Relaxed structures: AgF2H

One point defect at a time was put into AgF2H: H vacancy; Ag vacancy; F vacancy. The perfect cell has 32 atoms. Its lattice was held, and the atoms relaxed.

A neutral H vacancy in AgF2H (R-3m), 32-atom cell, spin-polarized, relaxed in r2SCAN (VASP):
{"group": "R-3m", "cell": {"a": 7.353, "c": 28.473}, "sites": [["Ag", "6c", 0, 0, 0.2461], ["Ag", "18h", 0.0049, 0.5024, 0.2506], ["F", "6c", 0, 0, 0.0403], ["F", "6c", 0, 0, 0.4432], ["F", "18h", 0.0108, 0.5054, 0.5399], ["F", "18h", 0.0132, 0.5066, 0.9602], ["H", "3a", 0, 0, 0], ["H", "9d", 0, 0.5, 0.5], ["H", "9e", 0, 0.5, 0]]}

A neutral H vacancy in AgF2H (R-3m), 32-atom cell, spin-polarized, relaxed in PBEsol (VASP):
{"group": "R-3m", "cell": {"a": 7.385, "c": 28.088}, "sites": [["Ag", "6c", 0, 0, 0.2527], ["Ag", "18h", 0.0059, 0.5029, 0.7501], ["F", "6c", 0, 0, 0.0573], ["F", "6c", 0, 0, 0.4588], ["F", "18h", 0.009, 0.5045, 0.0408], ["F", "18h", 0.0113, 0.5057, 0.4594], ["H", "3b", 0, 0, 0.5], ["H", "9d", 0, 0.5, 0.5], ["H", "9e", 0, 0.5, 0]]}

A neutral Ag vacancy in AgF2H (R-3m), 32-atom cell, spin-polarized, relaxed in r2SCAN (VASP):
{"group": "R-3m", "cell": {"a": 7.353, "c": 28.473}, "sites": [["Ag", "3b", 0, 0, 0.5], ["Ag", "9d", 0, 0.5, 0.5], ["Ag", "9e", 0, 0.5, 0], ["F", "6c", 0, 0, 0.2048], ["F", "6c", 0, 0, 0.2851], ["F", "18h", 0.0037, 0.5018, 0.2122], ["F", "18h", 0.0495, 0.5248, 0.2918], ["H", "6c", 0, 0, 0.2475], ["H", "18h", 0.0246, 0.5123, 0.2517]]}

A neutral Ag vacancy in AgF2H (R-3m), 32-atom cell, spin-polarized, relaxed in PBEsol (VASP):
{"group": "R-3m", "cell": {"a": 7.385, "c": 28.088}, "sites": [["Ag", "3b", 0, 0, 0.5], ["Ag", "9d", 0, 0.5, 0.5], ["Ag", "9e", 0, 0.5, 0], ["F", "6c", 0, 0, 0.2033], ["F", "6c", 0, 0, 0.2853], ["F", "18h", 0.0025, 0.5012, 0.2109], ["F", "18h", 0.0495, 0.5248, 0.2919], ["H", "6c", 0, 0, 0.2468], ["H", "18h", 0.0244, 0.5122, 0.2516]]}

A neutral F vacancy in AgF2H (R-3m), 32-atom cell, spin-polarized, relaxed in r2SCAN (VASP):
{"group": "R3m", "cell": {"a": 7.353, "c": 28.473}, "sites": [["Ag", "3a", 0, 0, 0.0021], ["Ag", "3a", 0, 0, 0.5038], ["Ag", "9b", 0.0233, 0.5117, 0.4967], ["Ag", "9b", 0.0706, 0.5353, 0.9897], ["F", "3a", 0, 0, 0.2195], ["F", "3a", 0, 0, 0.6987], ["F", "3a", 0, 0, 0.7812], ["F", "9b", 0.0026, 0.5013, 0.7137], ["F", "9b", 0.0027, 0.5014, 0.7939], ["F", "9b", 0.0096, 0.5048, 0.2929], ["F", "9b", 0.1697, 0.3394, 0.5461], ["H", "3a", 0, 0, 0.2535], ["H", "3a", 0, 0, 0.7345], ["H", "9b", 0.0004, 0.5002, 0.2532], ["H", "9b", 0.0011, 0.5005, 0.7526]]}

A neutral F vacancy in AgF2H (R-3m), 32-atom cell, spin-polarized, relaxed in PBEsol (VASP):
{"group": "R3m", "cell": {"a": 7.385, "c": 28.088}, "sites": [["Ag", "3a", 0, 0, 0.4989], ["Ag", "3a", 0, 0, 0.9973], ["Ag", "9b", 0.176, 0.352, 0.3357], ["Ag", "9b", 0.2042, 0.4085, 0.8442], ["F", "3a", 0, 0, 0.2787], ["F", "3a", 0, 0, 0.7154], ["F", "3a", 0, 0, 0.7993], ["F", "9b", 0.0031, 0.5016, 0.2887], ["F", "9b", 0.1688, 0.3376, 0.1215], ["F", "9b", 0.1689, 0.3377, 0.0397], ["F", "9b", 0.1724, 0.3447, 0.5403], ["H", "3a", 0, 0, 0.2434], ["H", "3a", 0, 0, 0.7625], ["H", "9b", 0.168, 0.3359, 0.0812], ["H", "9b", 0.1681, 0.3361, 0.5806]]}
